Relaxed structures: ScSe

The outermost plane of Se on both faces of a (110) film of ScSe was replaced by P, S or Te. The film has 12 atoms in its cell. They relaxed, at the in-plane lattice that an earlier step gave it.

A (110) film of ScSe, about 12 Å thick, relaxed in PBE (Quantum ESPRESSO):
12
Lattice="3.8668 0 0 0 5.4685 0 0 0 22.6671" pbc="T T F"
Se 1.933 0 6.343
Sc 1.933 2.734 6.797
Sc 0 0 8.269
Se 0 2.734 8.504
Se 1.933 0 10.322
Sc 1.933 2.734 10.344
Sc 0 0 12.323
Se 0 2.734 12.345
Se 1.933 0 14.163
Sc 1.933 2.734 14.398
Sc 0 0 15.87
Se 0 2.734 16.324

A (110) film of ScSe, about 12 Å thick, with P for the outermost Se, relaxed in PBE (Quantum ESPRESSO):
12
Lattice="3.8668 0 0 0 5.4685 0 0 0 22.9662" pbc="T T F"
P 1.933 0 6.559
Sc 1.933 2.734 6.862
Sc 0 0 8.244
Se 0 2.734 8.632
Se 1.933 0 10.448
Sc 1.933 2.734 10.523
Sc 0 0 12.444
Se 0 2.734 12.518
Se 1.933 0 14.334
Sc 1.933 2.734 14.722
Sc 0 0 16.104
P 0 2.734 16.407

A (110) film of ScSe, about 12 Å thick, with S for the outermost Se, relaxed in PBE (Quantum ESPRESSO):
12
Lattice="3.8668 0 0 0 5.4685 0 0 0 22.9662" pbc="T T F"
S 1.933 0 6.647
Sc 1.933 2.734 6.959
Sc 0 0 8.344
Se 0 2.734 8.666
Se 1.933 0 10.453
Sc 1.933 2.734 10.511
Sc 0 0 12.456
Se 0 2.734 12.514
Se 1.933 0 14.3
Sc 1.933 2.734 14.623
Sc 0 0 16.007
S 0 2.734 16.319

A (110) film of ScSe, about 12 Å thick, with Te for the outermost Se, relaxed in PBE (Quantum ESPRESSO):
12
Lattice="3.8668 0 0 0 5.4685 0 0 0 22.9662" pbc="T T F"
Te 1.933 0 6.202
Sc 1.933 2.734 6.961
Sc 0 0 8.447
Se 0 2.734 8.67
Se 1.933 0 10.469
Sc 1.933 2.734 10.503
Sc 0 0 12.463
Se 0 2.734 12.497
Se 1.933 0 14.296
Sc 1.933 2.734 14.519
Sc 0 0 16.006
Te 0 2.734 16.764
